Relaxed structures: CaPdAlGe

Superlattices of CaPdAlGe and CaPdAlSi were built with (10-10) interfaces. Each has n planes of Ge and then n of Si, and n was varied. Indices refer to the conventional cell of the ordered crystal (R3m). Each stands free: its atoms and lattice relaxed, so the two kinds of layer share one in-plane lattice. The two pure crystals are given unstrained, in the same structure.

Ca2Pd2Al2SiGe (Pm), 1 + 1 superlattice, relaxed in PBEsol (VASP):
{"group": "Pm", "cell": {"a": 5.736, "b": 4.249, "c": 7.138, "beta": 111.39}, "sites": [["Al", "1a", 0.068, 0, 0.4675], ["Al", "1b", 0.5821, 0.5, 0.9574], ["Ca", "1a", 0.0162, 0, 0.0049], ["Ca", "1b", 0.4954, 0.5, 0.4895], ["Ge", "1b", 0.0792, 0.5, 0.7122], ["Pd", "1a", 0.3907, 0, 0.8108], ["Pd", "1b", 0.8751, 0.5, 0.3064], ["Si", "1a", 0.6013, 0, 0.1974]]}

Ca2Pd2Al2SiGe (Pm), 2 + 2 superlattice, relaxed in r2SCAN (VASP):
{"group": "Pm", "cell": {"a": 7.219, "b": 4.257, "c": 11.147, "beta": 104.59}, "sites": [["Al", "1a", 0.0721, 0, 0.5359], ["Al", "1a", 0.5716, 0, 0.0359], ["Al", "1b", 0.319, 0.5, 0.2863], ["Al", "1b", 0.825, 0.5, 0.7856], ["Ca", "1a", 0.0073, 0, 0.0038], ["Ca", "1a", 0.5049, 0, 0.5022], ["Ca", "1b", 0.2622, 0.5, 0.7514], ["Ca", "1b", 0.7507, 0.5, 0.2547], ["Ge", "1a", 0.0813, 0, 0.2914], ["Ge", "1b", 0.3346, 0.5, 0.041], ["Pd", "1a", 0.3878, 0, 0.1945], ["Pd", "1a", 0.8774, 0, 0.6883], ["Pd", "1b", 0.1312, 0.5, 0.4449], ["Pd", "1b", 0.6349, 0.5, 0.9381], ["Si", "1a", 0.6044, 0, 0.8017], ["Si", "1b", 0.8518, 0.5, 0.5523]]}

Ca2Pd2Al2SiGe (Pm), 2 + 2 superlattice, relaxed in PBEsol (VASP):
{"group": "Pm", "cell": {"a": 7.148, "b": 4.245, "c": 11.084, "beta": 105.33}, "sites": [["Al", "1a", 0.0744, 0, 0.5373], ["Al", "1a", 0.576, 0, 0.038], ["Al", "1b", 0.3203, 0.5, 0.2873], ["Al", "1b", 0.83, 0.5, 0.7879], ["Ca", "1a", 0.0069, 0, 0.0034], ["Ca", "1a", 0.5043, 0, 0.502], ["Ca", "1b", 0.2625, 0.5, 0.7506], ["Ca", "1b", 0.7491, 0.5, 0.2551], ["Ge", "1a", 0.078, 0, 0.29], ["Ge", "1b", 0.3328, 0.5, 0.0396], ["Pd", "1a", 0.3866, 0, 0.1939], ["Pd", "1a", 0.8781, 0, 0.6887], ["Pd", "1b", 0.1301, 0.5, 0.4444], ["Pd", "1b", 0.6356, 0.5, 0.9385], ["Si", "1a", 0.6025, 0, 0.8005], ["Si", "1b", 0.8487, 0.5, 0.551]]}

CaPdAlSi (R3m), relaxed in PBEsol (VASP):
{"group": "R3m", "cell": {"a": 4.223, "c": 15.613}, "sites": [["Al", "3a", 0, 0, 0.4626], ["Ca", "3a", 0, 0, 0.9972], ["Pd", "3a", 0, 0, 0.8114], ["Si", "3a", 0, 0, 0.2018]]}
